Crystal record: Fe2Pt3Ni3 (Cmmm)

The starting structure is that of Ni3Fe (Pm-3m), with 1/2 of the Ni replaced by Pt in one ordered arrangement.

The geometry is from PBE (VASP, 450 eV cutoff) under symmetry constraints. Single-point runs followed with revTPSS (VASP). Values from the machine-learned potential MACE-MPA-0 follow a separate relaxation.

Computing times, on virtual CPUs of a shared server
Method | k-points | One run
PBE (VASP) | 7×7×10 | 2.3 min on 6 CPUs
revTPSS (VASP) | 7×7×10 | 13 min on 8 CPUs
MACE-MPA-0 | n/a | under 1 s on 1 CPU
One run is the wall time to compute the 8-atom cell from scratch, at fixed geometry with those k-points, plus any analysis of its bands, orbitals and charges, which differs between methods.

The density of states is a broadened average over interpolated bands, and can be 20% or more from the value at the Fermi level itself. Bulk Fe2Pt3Ni3 was computed with parallel spins. At its relaxed geometry under PBE, one antiparallel start ends about 30 meV per magnetic atom higher, and no other order was tried.

Property | PBE | MACE-MPA-0 | revTPSS
Formation energy (eV/atom) | −0.183 | −0.182 | n/a
Spin moment per atom (μB) | 1.20 | n/a | 1.24
Volume per atom (Å³) | 13.15 | 13.20 | n/a
Bulk modulus (GPa) | n/a | 216 | n/a
Density of states at E_F (states/eV per atom) | 0.83 | n/a | 0.73

It has no band gap in PBE, and the states at the Fermi level are mainly Ni d, Fe d and Pt d. The force field EAM disagrees on the volume per atom, giving 12.14 Å³.

At 0 K, MACE-MPA-0 finds no imaginary vibration in a supercell of 64 atoms.

data_Fe2Pt3Ni3
_symmetry_space_group_name_H-M 'Cmmm'
_symmetry_Int_Tables_number 65
_cell_length_a 7.587
_cell_length_b 7.608
_cell_length_c 3.644
_cell_angle_alpha 90
_cell_angle_beta 90
_cell_angle_gamma 90
loop_
_atom_site_label
_atom_site_fract_x
_atom_site_fract_y
_atom_site_fract_z
Fe1 0.2617 0 0
Ni1 0 0.2587 0
Ni2 0 0.5 0.5
Pt1 0.25 0.25 0.5
Pt2 0 0 0.5